Hexagonal Rb6AsBi from first principles

This crystal was modelled from K6AsBi (P-6m2) by replacing K by Rb.

How was it computed?
HSE06: hybrid DFT (VASP), gave the structure
r2SCAN: meta-GGA DFT (VASP), relaxed for itself
MACE-MPA-0: machine-learned potential, relaxed for itself
r2SCAN+rVV10: meta-GGA DFT (VASP), at the HSE06 geometry

Computing times, on virtual CPUs of a shared Intel Xeon server
Method | k-points | One run
HSE06 (VASP) | 3×3×2 | 6.3 min on 12 CPUs
r2SCAN (VASP) | 7×7×4 | 4.4 min on 2 CPUs
r2SCAN+rVV10 (VASP) | 7×7×4 | 9.2 min on 2 CPUs
SCAN+rVV10 (VASP) | 7×7×4 | 2.6 min on 6 CPUs
MN12-SX (VASP) | 4×4×2 | 8.6 min on 16 CPUs
MACE-MPA-0 | n/a | under 1 s on 1 CPU
One run is the wall time to compute the 8-atom cell from scratch, at fixed geometry with those k-points, plus any analysis of its bands, orbitals and charges, which differs between methods. Semilocal runs correct the energies, forces and stresses of HSE06 (VASP) for a coarse k-mesh, and a single run's time leaves them out.

Spin-orbit coupling is left out of the properties listed below, though the crystal holds Bi. The HSE06 k-mesh is coarse, which can put its gap about 0.05 eV off.

Where are the atoms?
data_Rb6AsBi
_symmetry_space_group_name_H-M 'P-6m2'
_symmetry_Int_Tables_number 187
_cell_length_a 6.31
_cell_length_b 6.31
_cell_length_c 11.132
_cell_angle_alpha 90
_cell_angle_beta 90
_cell_angle_gamma 120
loop_
_atom_site_label
_atom_site_fract_x
_atom_site_fract_y
_atom_site_fract_z
Rb1 0 0 0
Rb2 0 0 0.5
Rb3 0.3333 0.6667 0.3372
Rb4 0.6667 0.3333 0.1775
As1 0.6667 0.3333 0.5
Bi1 0.3333 0.6667 0

What is known of its stability?
At 0 K, MACE-MPA-0 finds a vibration that is very soft or unstable.

What does the calculation predict?
Method | Band gap (eV) | Formation energy (eV/atom) | Volume per atom (Å³) | Bulk modulus (GPa)
HSE06 | 0.26 | −0.334 | 47.98 | n/a
r2SCAN | 0.15 | −0.434 | 47.60 | n/a
MACE-MPA-0 | n/a | −0.290 | 48.49 | 10
r2SCAN+rVV10 | 0.09 | n/a | n/a | n/a